Relaxed structures: SrPdNiSb2

Films of SrPdNiSb2 with (100) faces were cut to different thicknesses. Each has the bulk's composition, and bare surfaces. Indices refer to the conventional cell of the ordered crystal (P4/nmm). The in-plane lattice was held at the bulk's, and all atoms relaxed.

SrPdNiSb2 (P4/nmm), relaxed in PBEsol (VASP):
{"group": "P4/nmm", "origin": 2, "cell": {"a": 4.512, "c": 10.64}, "sites": [["Ni", "2a", 0.25, 0.75, 0], ["Pd", "2c", 0.25, 0.25, 0.3609], ["Sb", "2b", 0.25, 0.75, 0.5], ["Sb", "2c", 0.25, 0.25, 0.1126], ["Sr", "2c", 0.25, 0.25, 0.7647]]}

The (100) surface of SrPdNiSb2 (P4/nmm), 4.5 Å film, relaxed in r2SCAN (VASP):
10
Lattice="4.5538 0 0 0 10.7233 0 0 0 15.2564" pbc="T T F"
Sb 2.277 9.64 6.195
Sb 0 5.595 6.485
Sr 2.277 2.43 6.585
Pd 2.277 7.001 6.903
Ni 0 10.599 6.908
Ni 2.277 0.124 8.349
Pd 0 3.722 8.354
Sr 0 8.293 8.671
Sb 2.277 5.128 8.772
Sb 0 1.083 9.062

The (100) surface of SrPdNiSb2 (P4/nmm), 4.5 Å film, relaxed in PBEsol (VASP):
10
Lattice="4.512 0 0 0 10.6404 0 0 0 15.2564" pbc="T T F"
Sb 2.256 9.539 6.203
Sb 0 5.572 6.478
Sr 2.256 2.392 6.588
Pd 2.256 6.953 6.928
Ni 0 10.519 6.914
Ni 2.256 0.122 8.342
Pd 0 3.687 8.328
Sr 0 8.248 8.668
Sb 2.256 5.069 8.778
Sb 0 1.101 9.054

The (100) surface of SrPdNiSb2 (P4/nmm), 6.8 Å film, relaxed in r2SCAN (VASP):
15
Lattice="4.5538 0 0 0 10.7233 0 0 0 17.5129" pbc="T T F"
Sb 0 5.308 6.173
Sr 2.277 2.667 6.523
Pd 2.277 6.738 6.516
Sb 2.277 9.52 6.524
Ni 0 10.524 6.953
Ni 2.277 0.065 8.756
Sb 0 1.436 8.756
Pd 0 4.157 8.756
Sb 2.277 5.413 8.756
Sr 0 8.008 8.756
Ni 0 10.524 10.56
Sr 2.277 2.667 10.99
Pd 2.277 6.738 10.997
Sb 2.277 9.52 10.989
Sb 0 5.308 11.34

The (100) surface of SrPdNiSb2 (P4/nmm), 6.8 Å film, relaxed in PBEsol (VASP):
15
Lattice="4.512 0 0 0 10.6404 0 0 0 17.5129" pbc="T T F"
Sb 0 5.279 6.214
Pd 2.256 6.707 6.53
Sb 2.256 9.428 6.533
Sr 2.256 2.637 6.557
Ni 0 10.437 6.968
Ni 2.256 0.062 8.756
Sb 0 1.433 8.756
Pd 0 4.106 8.756
Sb 2.256 5.375 8.756
Sr 0 7.957 8.756
Ni 0 10.437 10.545
Sr 2.256 2.637 10.956
Pd 2.256 6.707 10.982
Sb 2.256 9.428 10.98
Sb 0 5.279 11.299

The (100) surface of SrPdNiSb2 (P4/nmm), 9.0 Å film, relaxed in r2SCAN (VASP):
20
Lattice="4.5538 0 0 0 10.7233 0 0 0 19.7693" pbc="T T F"
Sb 0 5.331 6.267
Sb 2.277 9.543 6.349
Sr 2.277 2.493 6.611
Pd 2.277 6.781 6.552
Ni 0 10.545 6.94
Ni 2.277 0.031 8.54
Pd 0 3.923 8.647
Sr 0 8.1 8.64
Sb 2.277 5.322 8.691
Sb 0 1.205 8.971
Sb 2.277 9.519 10.798
Sr 2.277 2.623 11.13
Sb 0 5.401 11.078
Pd 2.277 6.801 11.123
Ni 0 10.692 11.23
Ni 2.277 0.179 12.829
Pd 0 3.942 13.217
Sr 0 8.231 13.158
Sb 0 1.18 13.42
Sb 2.277 5.393 13.503

The (100) surface of SrPdNiSb2 (P4/nmm), 9.0 Å film, relaxed in PBEsol (VASP):
20
Lattice="4.512 0 0 0 10.6404 0 0 0 19.7693" pbc="T T F"
Sb 0 5.31 6.314
Sb 2.256 9.444 6.347
Pd 2.256 6.747 6.581
Sr 2.256 2.459 6.659
Ni 0 10.46 6.947
Ni 2.256 0.024 8.519
Pd 0 3.866 8.66
Sb 2.256 5.284 8.716
Sr 0 8.054 8.656
Sb 0 1.183 8.991
Sb 2.256 9.458 10.779
Sr 2.256 2.586 11.113
Sb 0 5.356 11.053
Pd 2.256 6.774 11.11
Ni 0 10.616 11.25
Ni 2.256 0.18 12.822
Sr 0 8.181 13.11
Pd 0 3.893 13.188
Sb 0 1.196 13.422
Sb 2.256 5.331 13.456
